Relaxed structures from a DFT study of In on Nb's site in LiNbO3 (R3c)

They can include metastable forms and reference structures, such as a clean host or a free molecule. Learned potentials proposed many of the starting structures, and made any amorphous part.

A periodic cell (InLi16Nb15O48, net moment 2 μB), relaxed in DD-RSH-CAM:
80
Lattice="-5.1376 -8.8986 0 -10.2753 0 0 -5.1376 -2.9662 -9.2559" pbc="T T T"
Li -12.84 -7.416 -9.25
Nb -15.388 -5.945 -8.554
Nb -10.271 -5.949 -8.569
Nb -12.88 -10.376 -8.539
Nb -17.976 -10.347 -8.543
O -9.347 -10.445 -7.761
O -14.516 -10.614 -7.667
O -17.342 -8.823 -7.668
O -14.392 -7.242 -7.665
O -9.245 -7.196 -7.66
O -11.903 -6.21 -7.7
O -6.744 -6.122 -7.664
O -14.705 -4.455 -7.723
O -9.732 -4.403 -7.676
O -6.836 -2.855 -7.731
O -12.233 -8.892 -7.639
O -11.905 -2.765 -7.615
Li -12.787 -4.569 -7.091
Li -7.854 -4.469 -7.068
Li -15.399 -8.882 -6.953
Li -10.261 -8.818 -6.945
In -5.166 -2.884 -6.451
Nb -12.839 -7.404 -6.221
Nb -7.664 -7.404 -6.237
Nb -10.287 -2.951 -6.227
O -13.441 -5.858 -5.38
O -8.248 -5.833 -5.371
O -8.666 -3.226 -5.368
O -16.012 -10.33 -5.345
O -10.94 -10.212 -5.255
O -13.852 -8.694 -5.336
O -8.695 -8.637 -5.343
O -16.339 -7.647 -5.344
O -11.224 -7.584 -5.344
O -11.345 -4.226 -5.342
O -6.048 -4.415 -5.208
O -13.669 -2.999 -5.214
Li -7.665 -10.232 -4.571
Li -15.309 -5.987 -4.58
Li -10.237 -6.016 -4.59
Li -7.667 -1.507 -4.635
Nb -10.33 -8.975 -3.955
Nb -15.39 -8.907 -3.921
Nb -12.786 -4.487 -3.863
Nb -7.778 -4.485 -3.86
O -6.749 -9.163 -3.053
O -4.216 -4.667 -3.11
O -7.094 -2.945 -3.074
O -11.906 -9.11 -2.972
O -14.816 -7.368 -3.042
O -9.688 -7.349 -3.048
O -11.861 -5.801 -2.994
O -6.763 -5.749 -2.966
O -9.399 -4.674 -3.033
O -12.203 -2.994 -2.951
O -9.254 -1.29 -3.035
O -4.099 -1.299 -3.048
Li -12.857 -7.451 -2.268
Li -7.757 -7.446 -2.325
Li -5.133 -2.976 -2.339
Li -10.292 -2.984 -2.239
Nb -10.272 -6.004 -1.604
Nb -5.15 -5.946 -1.604
Nb -7.708 -1.474 -1.604
Nb -2.572 -1.481 -1.6
O -8.336 -8.86 -0.755
O -13.776 -6.149 -0.771
O -8.72 -2.791 -0.757
O -13.467 -8.869 -0.718
O -11.29 -7.261 -0.699
O -6.139 -7.228 -0.716
O -8.646 -6.182 -0.717
O -10.864 -4.446 -0.727
O -5.74 -4.414 -0.73
O -3.59 -2.77 -0.714
O -11.219 -1.713 -0.731
O -6.093 -1.727 -0.723
Li -15.419 -8.908 -0.145
Li -12.815 -4.435 -0.022
Li -5.151 -0.029 -0.013

A periodic cell (InLi16Nb15O48, charge -2), relaxed in DD-RSH-CAM:
80
Lattice="-5.1376 -8.8986 0 -10.2753 0 0 -5.1376 -2.9662 -9.2559" pbc="T T T"
Li -5.139 -2.966 -9.221
Nb -17.963 -10.363 -8.556
Nb -12.869 -10.37 -8.556
Nb -15.408 -5.959 -8.556
Nb -10.273 -5.93 -8.526
O -14.492 -10.598 -7.674
O -9.311 -10.526 -7.732
O -12.238 -8.857 -7.67
O -17.342 -8.848 -7.673
O -14.408 -7.253 -7.668
O -9.282 -7.235 -7.655
O -6.763 -6.173 -7.675
O -11.901 -6.148 -7.659
O -14.738 -4.47 -7.736
O -9.645 -4.421 -7.655
O -11.826 -2.767 -7.67
O -6.777 -2.797 -7.736
Li -15.413 -8.903 -6.97
Li -10.305 -8.944 -6.923
Li -7.648 -4.463 -6.93
Li -12.86 -4.409 -6.925
In -5.138 -2.967 -6.289
Nb -12.839 -7.399 -6.216
Nb -7.724 -7.417 -6.217
Nb -10.266 -2.978 -6.216
O -16.025 -10.347 -5.342
O -10.959 -10.171 -5.289
O -13.856 -8.705 -5.342
O -8.69 -8.727 -5.344
O -16.366 -7.645 -5.334
O -11.238 -7.578 -5.34
O -13.49 -5.909 -5.347
O -8.372 -5.939 -5.349
O -6.266 -4.407 -5.293
O -11.222 -4.282 -5.348
O -13.602 -3.219 -5.289
O -8.652 -3.158 -5.336
Li -12.825 -10.363 -4.663
Li -5.164 -5.922 -4.658
Li -12.842 -1.505 -4.659
Li -10.274 -5.932 -4.593
Nb -10.322 -8.975 -3.94
Nb -15.412 -8.896 -3.917
Nb -12.888 -4.37 -3.941
Nb -7.617 -4.445 -3.942
O -9.671 -7.38 -3.061
O -11.826 -5.727 -3.06
O -9.321 -4.695 -3.066
O -11.917 -9.105 -2.973
O -6.759 -9.13 -3.033
O -14.798 -7.385 -3.031
O -6.707 -5.764 -2.974
O -4.209 -4.67 -3.021
O -12.202 -2.928 -2.973
O -7.073 -2.922 -3.014
O -9.272 -1.29 -3.028
O -4.134 -1.314 -3.018
Li -12.815 -7.369 -2.336
Li -7.76 -7.41 -2.34
Li -10.25 -3.018 -2.34
Li -5.135 -2.968 -2.311
Nb -10.278 -5.935 -1.702
Nb -5.145 -5.935 -1.595
Nb -7.709 -1.474 -1.594
Nb -2.565 -1.483 -1.593
O -11.298 -7.21 -0.757
O -8.66 -6.181 -0.753
O -10.865 -4.409 -0.757
O -13.47 -8.874 -0.707
O -8.347 -8.861 -0.747
O -6.133 -7.229 -0.714
O -13.78 -6.143 -0.744
O -5.752 -4.414 -0.706
O -8.708 -2.794 -0.747
O -3.582 -2.775 -0.707
O -11.232 -1.696 -0.706
O -6.089 -1.711 -0.699
Li -10.292 -8.863 -0.034
Li -12.806 -4.452 -0.038
Li -7.725 -4.477 -0.038

A periodic cell (InLi16Nb15O48, charge -1, net moment 1 μB), relaxed in DD-RSH-CAM:
80
Lattice="-5.1376 -8.8986 0 -10.2753 0 0 -5.1376 -2.9662 -9.2559" pbc="T T T"
Nb -17.961 -10.363 -8.56
Nb -12.866 -10.391 -8.556
Nb -15.402 -5.967 -8.546
Nb -10.275 -5.905 -8.545
O -14.681 -4.482 -7.757
O -14.484 -10.604 -7.667
O -9.321 -10.526 -7.723
O -17.35 -8.851 -7.664
O -14.392 -7.269 -7.67
O -9.247 -7.213 -7.684
O -9.65 -4.412 -7.658
O -11.828 -2.767 -7.674
O -6.764 -2.822 -7.745
O -12.202 -8.896 -7.647
O -11.878 -6.185 -7.647
O -6.74 -6.164 -7.64
Li -10.221 -8.834 -7.122
Li -15.424 -8.917 -6.967
Li -7.67 -4.456 -6.922
Li -12.815 -4.429 -6.926
In -5.105 -3.044 -6.371
Nb -12.855 -7.432 -6.229
Nb -7.735 -7.42 -6.219
Nb -10.278 -2.968 -6.22
O -13.876 -8.72 -5.351
O -8.759 -8.744 -5.378
O -11.239 -4.285 -5.36
O -16.037 -10.35 -5.338
O -16.386 -7.655 -5.326
O -11.223 -7.712 -5.339
O -13.455 -5.946 -5.34
O -8.381 -5.948 -5.335
O -6.254 -4.4 -5.296
O -13.631 -3.236 -5.29
O -8.669 -3.176 -5.332
O -11.108 -10.328 -5.221
Li -5.159 -5.925 -4.651
Li -12.87 -1.511 -4.687
Li -10.287 -5.88 -4.601
Li -7.847 -1.486 -4.608
Nb -15.433 -8.881 -3.915
Nb -10.263 -8.837 -3.86
Nb -12.879 -4.373 -3.946
Nb -7.61 -4.436 -3.948
O -11.791 -5.731 -3.07
O -4.157 -1.31 -3.067
O -11.872 -9.074 -2.963
O -6.771 -9.128 -3.031
O -14.805 -7.38 -3.036
O -9.599 -7.364 -3.016
O -6.706 -5.749 -2.973
O -9.316 -4.686 -3.043
O -4.194 -4.683 -3.024
O -12.204 -2.927 -2.978
O -7.068 -2.899 -3.036
O -9.257 -1.276 -3.044
Li -10.239 -2.986 -2.368
Li -7.701 -7.381 -2.278
Li -12.809 -7.347 -2.331
Li -5.129 -2.963 -2.316
Nb -10.276 -5.869 -1.659
Nb -5.142 -5.926 -1.597
Nb -7.712 -1.472 -1.594
Nb -2.554 -1.478 -1.596
O -8.348 -8.849 -0.76
O -11.29 -7.184 -0.753
O -8.713 -2.794 -0.76
O -13.462 -8.864 -0.72
O -6.144 -7.223 -0.725
O -8.666 -6.152 -0.72
O -13.781 -6.143 -0.736
O -10.899 -4.375 -0.731
O -5.747 -4.409 -0.711
O -3.589 -2.763 -0.727
O -11.238 -1.694 -0.697
O -6.092 -1.709 -0.696
Li -5.137 -8.883 -0.015
Li -10.293 -8.848 -0.036
Li -7.701 -4.47 -0.042
Li -2.571 -4.439 -0.02

A periodic cell (InLi16Nb15O48, charge -3, net moment 1 μB), relaxed in DD-RSH-CAM:
80
Lattice="-5.1376 -8.8986 0 -10.2753 0 0 -5.1376 -2.9662 -9.2559" pbc="T T T"
Li -10.282 -11.845 -9.221
Nb -17.962 -10.357 -8.552
Nb -12.86 -10.407 -8.595
Nb -15.411 -5.951 -8.555
Nb -10.258 -5.967 -8.581
O -14.495 -10.588 -7.652
O -9.313 -10.521 -7.727
O -17.334 -8.85 -7.663
O -14.423 -7.247 -7.666
O -9.271 -7.247 -7.651
O -6.767 -6.166 -7.673
O -14.734 -4.467 -7.73
O -11.84 -2.766 -7.667
O -6.771 -2.812 -7.724
O -12.28 -8.868 -7.628
O -11.909 -6.139 -7.638
O -9.685 -4.426 -7.61
Li -15.397 -8.906 -6.966
Li -10.323 -8.95 -6.937
Li -7.66 -4.47 -6.936
Li -12.849 -4.414 -6.93
Nb -12.798 -7.385 -6.267
Nb -10.232 -2.99 -6.256
In -5.145 -2.968 -6.282
Nb -7.735 -7.417 -6.215
O -16.024 -10.345 -5.331
O -10.968 -10.169 -5.286
O -8.688 -8.733 -5.338
O -13.867 -8.646 -5.297
O -16.377 -7.635 -5.335
O -11.222 -7.576 -5.337
O -13.488 -5.893 -5.329
O -8.38 -5.938 -5.345
O -6.263 -4.419 -5.286
O -11.228 -4.236 -5.298
O -13.618 -3.2 -5.282
O -8.636 -3.154 -5.329
Li -12.837 -10.339 -4.687
Li -15.43 -5.942 -4.667
Li -12.826 -1.508 -4.665
Li -10.278 -5.913 -4.592
Nb -15.395 -8.931 -3.968
Nb -12.891 -4.405 -3.988
Nb -10.326 -8.967 -3.935
Nb -7.617 -4.439 -3.934
O -9.667 -7.377 -3.057
O -11.825 -5.738 -3.051
O -9.326 -4.687 -3.063
O -11.923 -9.096 -2.97
O -6.767 -9.126 -3.016
O -14.842 -7.397 -2.979
O -6.725 -5.762 -2.966
O -4.215 -4.661 -2.998
O -7.061 -2.925 -3.004
O -9.262 -1.304 -3.027
O -4.15 -1.305 -3.014
O -12.246 -2.947 -2.936
Li -10.272 -3.026 -2.353
Li -12.832 -7.372 -2.342
Li -7.753 -7.417 -2.332
Li -5.119 -2.967 -2.301
Nb -10.285 -5.936 -1.694
Nb -5.11 -5.941 -1.64
Nb -7.72 -1.475 -1.593
Nb -2.523 -1.469 -1.645
O -8.672 -6.164 -0.752
O -10.878 -4.408 -0.754
O -13.48 -8.875 -0.702
O -8.349 -8.845 -0.728
O -11.293 -7.218 -0.75
O -6.145 -7.179 -0.658
O -13.763 -6.143 -0.736
O -5.753 -4.408 -0.684
O -8.705 -2.802 -0.74
O -3.595 -2.715 -0.662
O -11.213 -1.695 -0.705
O -6.102 -1.699 -0.699
Li -10.278 -8.879 -0.034
Li -7.708 -4.491 -0.037
Li -12.815 -4.428 -0.048

A periodic cell (InLi16Nb15O48, net moment 2 μB), relaxed in HSE06:
80
Lattice="-5.1376 -8.8986 0 -10.2753 0 0 -5.1376 -2.9662 -9.2559" pbc="T T T"
Li -12.84 -7.417 -9.242
Nb -15.389 -5.945 -8.556
Nb -10.272 -5.949 -8.568
Nb -12.876 -10.374 -8.543
Nb -17.982 -10.35 -8.541
O -9.365 -10.438 -7.757
O -14.526 -10.597 -7.671
O -17.322 -8.822 -7.672
O -14.4 -7.261 -7.667
O -9.254 -7.215 -7.66
O -11.918 -6.193 -7.701
O -6.758 -6.108 -7.666
O -14.688 -4.45 -7.725
O -9.71 -4.396 -7.676
O -6.84 -2.872 -7.73
O -12.213 -8.888 -7.642
O -11.912 -2.784 -7.617
Li -12.792 -4.563 -7.08
Li -7.85 -4.469 -7.061
Li -15.398 -8.883 -6.947
Li -10.264 -8.824 -6.934
In -5.165 -2.901 -6.433
Nb -12.839 -7.405 -6.222
Nb -7.665 -7.408 -6.24
Nb -10.288 -2.946 -6.23
O -13.461 -5.856 -5.383
O -8.268 -5.83 -5.374
O -8.654 -3.207 -5.37
O -16.033 -10.323 -5.348
O -10.958 -10.212 -5.268
O -13.845 -8.715 -5.339
O -8.688 -8.657 -5.344
O -16.324 -7.633 -5.346
O -11.21 -7.572 -5.346
O -11.338 -4.246 -5.346
O -6.051 -4.434 -5.209
O -13.651 -2.991 -5.224
Li -7.665 -10.235 -4.566
Li -15.311 -5.988 -4.577
Li -10.238 -6.016 -4.583
Li -7.667 -1.507 -4.628
Nb -10.328 -8.974 -3.952
Nb -15.389 -8.908 -3.918
Nb -12.795 -4.48 -3.872
Nb -7.769 -4.479 -3.864
O -6.762 -9.146 -3.055
O -9.666 -7.341 -3.051
O -4.237 -4.651 -3.114
O -7.073 -2.937 -3.074
O -11.923 -9.093 -2.977
O -14.795 -7.361 -3.045
O -11.872 -5.814 -3.001
O -6.768 -5.77 -2.967
O -9.408 -4.657 -3.04
O -12.183 -2.988 -2.955
O -9.262 -1.311 -3.036
O -4.102 -1.321 -3.049
Li -12.857 -7.446 -2.263
Li -7.758 -7.446 -2.319
Li -5.134 -2.975 -2.331
Li -10.29 -2.988 -2.232
Nb -10.27 -6.002 -1.608
Nb -5.15 -5.948 -1.601
Nb -7.708 -1.475 -1.605
Nb -2.57 -1.478 -1.6
O -8.357 -8.854 -0.755
O -13.763 -6.132 -0.769
O -8.711 -2.812 -0.757
O -13.486 -8.864 -0.721
O -11.285 -7.277 -0.7
O -6.131 -7.248 -0.716
O -8.632 -6.165 -0.72
O -10.883 -4.443 -0.729
O -5.76 -4.409 -0.734
O -3.582 -2.79 -0.717
O -11.206 -1.699 -0.734
O -6.078 -1.71 -0.725
Li -15.417 -8.911 -0.132
Li -12.813 -4.436 -0.015
Li -5.151 -0.026 -0.004

A periodic cell (InLi16Nb15O48, net moment 2 μB), relaxed in DD-RSH-CAM:
80
Lattice="-5.1376 -8.8986 0 -10.2753 0 0 -5.1376 -2.9662 -9.2559" pbc="T T T"
Nb -17.984 -10.352 -8.557
Nb -10.255 -5.923 -8.562
Nb -12.876 -10.39 -8.545
Nb -15.396 -5.966 -8.543
O -6.826 -2.874 -7.774
O -14.513 -10.614 -7.666
O -9.344 -10.511 -7.728
O -17.357 -8.844 -7.663
O -14.384 -7.268 -7.66
O -9.232 -7.209 -7.688
O -11.877 -6.233 -7.677
O -14.652 -4.495 -7.734
O -11.88 -2.774 -7.659
O -12.205 -8.932 -7.612
O -6.733 -6.154 -7.643
O -9.699 -4.416 -7.648
Li -10.215 -8.81 -7.055
Li -12.743 -4.56 -7.086
Li -15.433 -8.896 -6.962
Li -7.761 -4.484 -6.929
In -5.192 -3.037 -6.462
Nb -12.854 -7.429 -6.227
Nb -7.715 -7.414 -6.222
Nb -10.308 -2.931 -6.236
O -8.756 -8.71 -5.374
O -13.433 -5.9 -5.364
O -8.368 -5.923 -5.352
O -11.387 -4.223 -5.374
O -16.047 -10.323 -5.347
O -13.876 -8.706 -5.339
O -11.222 -7.71 -5.335
O -16.378 -7.643 -5.324
O -6.249 -4.362 -5.267
O -8.731 -3.203 -5.328
O -11.109 -10.328 -5.236
O -13.707 -3.03 -5.203
Li -7.693 -10.251 -4.598
Li -10.218 -5.896 -4.601
Li -5.133 -5.881 -4.634
Li -7.839 -1.504 -4.573
Nb -15.412 -8.874 -3.917
Nb -10.267 -8.836 -3.863
Nb -12.771 -4.487 -3.859
Nb -7.622 -4.45 -3.949
O -4.176 -4.671 -3.079
O -4.138 -1.326 -3.102
O -6.768 -9.151 -3.045
O -11.865 -9.085 -2.963
O -14.803 -7.373 -3.029
O -9.597 -7.373 -2.996
O -11.804 -5.805 -3.029
O -6.705 -5.75 -2.977
O -9.342 -4.72 -3.042
O -12.183 -2.987 -2.955
O -7.103 -2.899 -3.038
O -9.259 -1.268 -3.04
Li -5.131 -2.972 -2.351
Li -12.827 -7.422 -2.261
Li -7.674 -7.41 -2.295
Li -10.221 -2.989 -2.334
Nb -10.223 -5.893 -1.601
Nb -5.145 -5.931 -1.604
Nb -7.703 -1.482 -1.596
Nb -2.553 -1.48 -1.598
O -8.35 -8.856 -0.774
O -8.712 -2.789 -0.751
O -13.46 -8.853 -0.735
O -11.267 -7.192 -0.726
O -6.139 -7.222 -0.72
O -13.776 -6.143 -0.75
O -8.625 -6.146 -0.695
O -10.878 -4.398 -0.717
O -5.738 -4.405 -0.733
O -3.585 -2.764 -0.724
O -11.229 -1.7 -0.706
O -6.092 -1.712 -0.696
Li -15.403 -8.888 -0.141
Li -10.301 -8.877 -0.034
Li -12.836 -4.444 -0.006
Li -7.671 -4.442 -0.018

A periodic cell (InLi16Nb15O48, charge +3, atomic moments summing to 0.9 μB), relaxed in r2SCAN:
80
Lattice="-5.1376 -8.8986 0 -10.2753 0 0 -5.1376 -2.9662 -9.2559" pbc="T T T"
Li -17.994 -7.457 -9.252
Nb -17.94 -10.389 -8.568
Nb -15.402 -5.979 -8.592
Nb -10.223 -5.938 -8.569
Nb -12.856 -10.388 -8.54
O -6.932 -3.018 -7.794
O -14.561 -10.571 -7.706
O -14.42 -7.397 -7.692
O -9.217 -7.292 -7.697
O -11.937 -6.236 -7.749
O -14.495 -4.561 -7.738
O -11.836 -2.869 -7.709
O -9.337 -10.615 -7.638
O -17.301 -8.851 -7.648
O -6.751 -6.106 -7.645
O -9.638 -4.433 -7.615
O -12.099 -9.002 -7.481
Li -10.168 -8.907 -7.286
Li -12.657 -4.54 -7.134
Li -15.46 -8.946 -6.958
Li -7.806 -4.529 -6.891
In -5.269 -3.19 -6.628
Nb -12.971 -7.391 -6.341
Nb -10.279 -2.911 -6.271
Nb -7.684 -7.425 -6.238
O -16.063 -10.264 -5.388
O -11.183 -7.352 -5.381
O -8.406 -5.906 -5.377
O -13.553 -5.814 -5.392
O -11.472 -4.195 -5.387
O -13.779 -8.759 -5.32
O -8.743 -8.777 -5.305
O -16.297 -7.598 -5.336
O -6.169 -4.421 -5.289
O -8.671 -3.18 -5.332
O -5.484 -1.651 -5.02
Li -10.207 -5.606 -4.762
Li -17.788 -10.174 -4.593
Li -5.146 -5.912 -4.602
Li -7.85 -1.552 -4.507
Nb -10.388 -8.442 -4.075
O -4.565 -2.239 -4.145
Nb -7.601 -4.494 -3.958
Nb -15.374 -8.876 -3.921
Nb -12.791 -4.621 -3.855
O -12.325 -2.882 -3.157
O -11.895 -9.067 -3.112
O -6.813 -9.142 -3.061
O -9.401 -4.702 -3.09
O -4.245 -4.665 -3.064
O -9.259 -1.353 -3.056
O -4.323 -1.368 -3.136
O -14.69 -7.373 -3.016
O -11.833 -5.918 -3.008
O -6.713 -5.869 -2.993
O -7.027 -2.92 -3.043
O -9.484 -7.34 -2.941
Li -10.186 -3.012 -2.444
Li -7.636 -7.487 -2.267
Li -12.825 -7.464 -2.201
Li -5.238 -3.16 -2.147
Nb -5.132 -5.977 -1.599
Nb -10.184 -5.866 -1.567
Nb -7.673 -1.518 -1.629
Nb -2.456 -1.523 -1.569
O -8.414 -8.887 -0.845
O -13.459 -8.838 -0.779
O -10.989 -4.35 -0.772
O -8.683 -2.873 -0.777
O -3.544 -2.86 -0.763
O -5.994 -1.697 -0.752
O -6.131 -7.325 -0.69
O -11.23 -7.243 -0.731
O -13.745 -6.138 -0.698
O -8.546 -6.066 -0.657
O -5.785 -4.424 -0.738
O -11.096 -1.643 -0.706
Li -15.318 -8.867 -0.246
Li -10.274 -8.89 -0.089
Li -7.629 -4.394 -0.097

A periodic cell (InLi16Nb15O48, charge +1, atomic moments summing to 0.8 μB), relaxed in r2SCAN:
80
Lattice="-5.1376 -8.8986 0 -10.2753 0 0 -5.1376 -2.9662 -9.2559" pbc="T T T"
Li -12.779 -7.382 -9.248
Li -7.722 -7.436 -9.227
Nb -17.997 -10.362 -8.584
Nb -15.39 -6.034 -8.596
Nb -10.242 -5.93 -8.562
Nb -12.896 -10.369 -8.521
O -9.414 -10.58 -7.756
O -14.445 -4.588 -7.809
O -14.594 -10.523 -7.66
O -17.321 -8.834 -7.665
O -14.395 -7.378 -7.677
O -9.245 -7.297 -7.682
O -11.918 -6.232 -7.678
O -6.757 -6.092 -7.65
O -6.985 -2.977 -7.738
O -11.889 -2.838 -7.695
O -12.102 -8.942 -7.554
O -9.68 -4.393 -7.629
Li -10.199 -8.877 -7.085
Li -12.667 -4.567 -7.116
Li -15.447 -8.885 -6.924
Li -7.862 -4.515 -6.885
In -5.259 -3.289 -6.715
Nb -12.847 -7.432 -6.223
Nb -7.699 -7.403 -6.229
Nb -10.338 -2.888 -6.245
O -8.467 -5.887 -5.389
O -13.521 -5.849 -5.368
O -11.485 -4.216 -5.395
O -16.158 -10.277 -5.341
O -13.84 -8.801 -5.345
O -8.693 -8.73 -5.302
O -11.175 -7.681 -5.317
O -16.298 -7.578 -5.338
O -6.241 -4.454 -5.348
O -8.709 -3.15 -5.333
O -4.03 -2.46 -5.115
O -5.226 -1.795 -5.074
Li -5.145 -5.89 -4.62
Li -10.23 -5.845 -4.636
Li -7.923 -1.526 -4.475
Li -7.643 -10.221 -4.428
Nb -7.634 -4.471 -3.989
Nb -15.402 -8.854 -3.918
Nb -10.2 -8.783 -3.822
Nb -12.786 -4.555 -3.843
O -11.919 -9.13 -3.111
O -9.422 -4.678 -3.092
O -4.27 -4.607 -3.113
O -12.227 -2.921 -3.053
O -7.029 -2.891 -3.096
O -9.281 -1.347 -3.059
O -6.779 -9.084 -3
O -14.711 -7.34 -3.026
O -9.487 -7.307 -2.968
O -11.852 -5.897 -3.019
O -6.734 -5.828 -3.002
O -4.126 -1.253 -2.893
Li -10.253 -2.974 -2.387
Li -5.112 -2.946 -2.332
Li -12.823 -7.477 -2.244
Li -7.631 -7.423 -2.24
Nb -10.19 -5.885 -1.592
Nb -5.153 -5.916 -1.614
Nb -7.69 -1.529 -1.629
Nb -2.552 -1.459 -1.544
O -13.474 -8.829 -0.814
O -13.737 -6.093 -0.751
O -10.992 -4.373 -0.761
O -8.676 -2.918 -0.81
O -8.403 -8.804 -0.734
O -11.243 -7.254 -0.748
O -6.137 -7.265 -0.711
O -8.561 -6.056 -0.665
O -5.806 -4.369 -0.747
O -3.534 -2.852 -0.689
O -11.122 -1.651 -0.719
O -6.032 -1.675 -0.715
Li -15.35 -8.862 -0.378
Li -10.32 -8.876 -0.016
